Relaxed structures: Ge7Si5C4

In Ge7Si5C4, one C atom in 8 (site 1 of 4) was replaced by B, N or P. All runs used one cell of 32 atoms, in which the atoms and the lattice relaxed.

Ge7Si5C4 (P1), relaxed in r2SCAN:
32
Lattice="-0.0016 7.0301 0.0033 1.5657 3.5117 -6.0413 -12.0369 1.7603 0.0064" pbc="T T T"
C -9.4 5.272 -5.886
C -9.401 8.787 -5.884
Ge -2.641 7.028 -5.175
Ge -2.642 10.543 -5.173
Si -0.27 3.514 -4.77
Si -0.271 7.029 -4.768
Ge -6.114 5.273 -4.721
Si -8.942 7.03 -4.746
Ge -6.115 8.788 -4.72
Si -8.943 10.545 -4.744
Ge -3.741 5.268 -4.114
C -7.098 7.03 -4.144
Ge -3.742 8.783 -4.113
C -7.099 10.545 -4.143
Si -0.254 5.271 -3.33
Si -0.255 8.786 -3.328
Ge -10.19 3.517 -2.392
Ge -10.191 7.032 -2.39
Si -7.088 3.518 -2.244
Si -7.089 7.033 -2.242
Ge -3.386 1.757 -1.812
Ge -3.386 5.272 -1.81
Ge -4.891 3.512 -1.358
Ge -4.892 7.027 -1.357
C -10.084 5.275 -1.175
C -10.085 8.79 -1.174
Si -1.075 1.758 -1.139
Ge -8.068 5.275 -1.054
Si -1.076 5.273 -1.137
Ge -8.069 8.79 -1.052
C -0.534 3.515 -0.204
C -0.535 7.03 -0.202

Ge7Si5C4 (P1), relaxed in PBEsol:
32
Lattice="-0.0001 6.9154 0.0005 1.5787 3.4572 -6.0991 -11.9724 1.729 0.0469" pbc="T T T"
C -9.323 5.186 -5.926
C -9.323 8.644 -5.926
Ge -2.56 6.915 -5.254
Ge -2.56 10.373 -5.254
Si -0.196 3.457 -4.839
Si -8.905 6.915 -4.798
Si -0.196 6.915 -4.839
Si -8.905 10.373 -4.798
Ge -6.051 5.186 -4.716
Ge -6.051 8.644 -4.716
C -7.065 6.915 -4.181
C -7.065 10.373 -4.181
Ge -3.668 5.186 -4.085
Ge -3.668 8.644 -4.085
Si -0.279 5.186 -3.362
Si -0.279 8.644 -3.362
Ge -10.121 3.458 -2.372
Ge -10.121 6.916 -2.372
Si -7.118 3.458 -2.292
Si -7.119 6.916 -2.292
Ge -3.337 1.728 -1.765
Ge -3.337 5.186 -1.764
Ge -4.932 3.457 -1.365
Ge -4.932 6.915 -1.365
Si -1.022 1.729 -1.126
C -10.038 5.187 -1.124
Si -1.022 5.187 -1.126
C -10.038 8.645 -1.123
Ge -8.041 5.187 -0.998
Ge -8.041 8.644 -0.998
C -0.494 3.458 -0.212
C -0.494 6.915 -0.212

B substituting for C (site 1 of 4) in Ge7Si5C4 (P1), 1 in 8, relaxed in r2SCAN:
32
Lattice="0.0006 6.9955 -0.0002 1.5846 3.4981 -6.0555 -12.1632 1.748 0.0087" pbc="T T T"
C -9.403 5.245 -5.878
C -9.51 8.745 -5.902
Ge -2.658 6.997 -5.188
Ge -2.674 10.491 -5.189
Si -0.316 3.498 -4.759
Si -9.003 6.963 -4.754
Si -0.278 6.997 -4.763
Si -9.004 10.524 -4.761
Ge -6.181 5.251 -4.743
Ge -6.185 8.739 -4.739
Ge -3.814 5.246 -4.132
C -7.161 6.998 -4.142
Ge -3.816 8.745 -4.129
C -7.16 10.489 -4.149
Si -0.293 5.232 -3.312
Si -0.292 8.76 -3.31
Ge -10.326 3.495 -2.419
Ge -10.327 6.996 -2.424
Si -7.146 3.506 -2.252
Si -7.109 6.986 -2.241
Ge -3.419 1.785 -1.829
Ge -3.402 5.213 -1.835
Ge -4.966 3.509 -1.352
Ge -4.904 6.987 -1.371
C -10.203 5.247 -1.189
C -10.129 8.741 -1.196
Si -1.107 1.777 -1.134
Ge -8.186 5.25 -1.063
Si -1.101 5.219 -1.134
Ge -8.129 8.74 -1.073
C -0.556 3.498 -0.206
B -0.49 6.996 -0.186

B substituting for C (site 1 of 4) in Ge7Si5C4 (P1), 1 in 8, relaxed in PBEsol:
32
Lattice="0.0014 6.9218 0.0021 1.5847 3.4594 -6.0725 -12.1117 1.728 0.022" pbc="T T T"
C -9.346 5.185 -5.9
C -9.456 8.65 -5.918
Ge -2.624 10.374 -5.289
Ge -2.605 6.928 -5.149
Si -0.283 3.46 -4.793
Si -8.974 6.889 -4.783
Si -0.218 6.924 -4.794
Si -8.976 10.406 -4.791
Ge -6.14 5.191 -4.74
Ge -6.138 8.645 -4.731
C -7.135 6.922 -4.171
C -7.136 10.375 -4.179
Ge -3.766 5.146 -4.104
Ge -3.767 8.695 -4.082
Si -0.328 5.181 -3.324
Si -0.322 8.664 -3.319
Ge -10.277 3.457 -2.405
Ge -10.284 6.919 -2.412
Si -7.186 3.469 -2.296
Si -7.105 6.907 -2.28
Ge -3.392 1.839 -1.762
Ge -3.367 5.08 -1.786
Ge -4.879 6.904 -1.463
Ge -5.057 3.479 -1.272
C -10.171 5.193 -1.155
C -10.099 8.643 -1.166
Si -1.071 1.764 -1.113
Si -1.064 5.16 -1.112
Ge -8.106 8.639 -1.054
Ge -8.167 5.198 -1.04
C -0.509 3.461 -0.205
B -0.459 6.924 -0.183

P substituting for C (site 1 of 4) in Ge7Si5C4 (P1), 1 in 8, relaxed in r2SCAN:
32
Lattice="0.0004 7.2144 -0.0003 1.5984 3.6075 -6.0875 -12.1182 1.8027 0.0479" pbc="T T T"
C -9.225 5.399 -5.877
C -9.417 9.027 -5.924
Ge -2.67 7.215 -5.168
Ge -2.792 10.819 -5.192
Si -8.942 7.224 -4.757
Si -0.269 7.218 -4.802
Si -8.94 10.807 -4.774
Ge -6.157 5.42 -4.733
Ge -6.151 9.006 -4.728
Si -0.48 3.606 -4.587
Ge -3.783 5.426 -4.151
C -7.112 7.224 -4.133
Ge -3.78 9.001 -4.144
C -7.109 10.809 -4.144
Si -0.208 5.458 -3.329
Si -0.202 8.973 -3.324
Ge -10.199 3.617 -2.37
Ge -10.21 7.2 -2.374
Si -7.147 3.615 -2.234
Si -7.082 7.204 -2.219
Ge -3.462 1.864 -1.829
Ge -3.449 5.356 -1.838
Ge -4.833 7.209 -1.384
Ge -4.953 3.619 -1.325
Si -1.142 2.015 -1.22
Si -1.14 5.201 -1.223
C -10.141 5.418 -1.166
C -10.059 9.005 -1.178
Ge -8.044 9.01 -1.056
Ge -8.109 5.416 -1.043
C -0.53 3.611 -0.21
P -0.571 7.213 -0.203

P substituting for C (site 1 of 4) in Ge7Si5C4 (P1), 1 in 8, relaxed in PBEsol:
32
Lattice="0.0021 7.1606 0.0006 1.5975 3.5802 -6.0883 -12.0655 1.7864 0.0583" pbc="T T T"
C -9.17 5.356 -5.873
C -9.363 8.957 -5.921
Ge -2.763 10.734 -5.258
Ge -2.616 7.162 -5.13
Si -8.917 7.169 -4.781
Si -0.21 7.166 -4.834
Si -8.912 10.722 -4.799
Ge -6.123 5.379 -4.722
Ge -6.11 8.935 -4.713
Si -0.47 3.581 -4.59
C -7.087 7.168 -4.16
C -7.079 10.726 -4.172
Ge -3.747 5.358 -4.107
Ge -3.738 8.958 -4.09
Si -0.228 5.437 -3.332
Si -0.219 8.89 -3.326
Ge -10.162 7.144 -2.353
Ge -10.151 3.586 -2.344
Si -7.184 3.587 -2.278
Si -7.083 7.146 -2.258
Ge -3.425 1.903 -1.761
Ge -3.409 5.255 -1.78
Ge -4.82 7.15 -1.461
Ge -5.029 3.593 -1.267
Si -1.094 2.007 -1.198
Si -1.092 5.158 -1.201
C -10.027 8.933 -1.152
C -10.103 5.376 -1.139
Ge -8.081 5.378 -1.03
Ge -8.015 8.936 -1.047
C -0.474 3.584 -0.207
P -0.553 7.161 -0.188
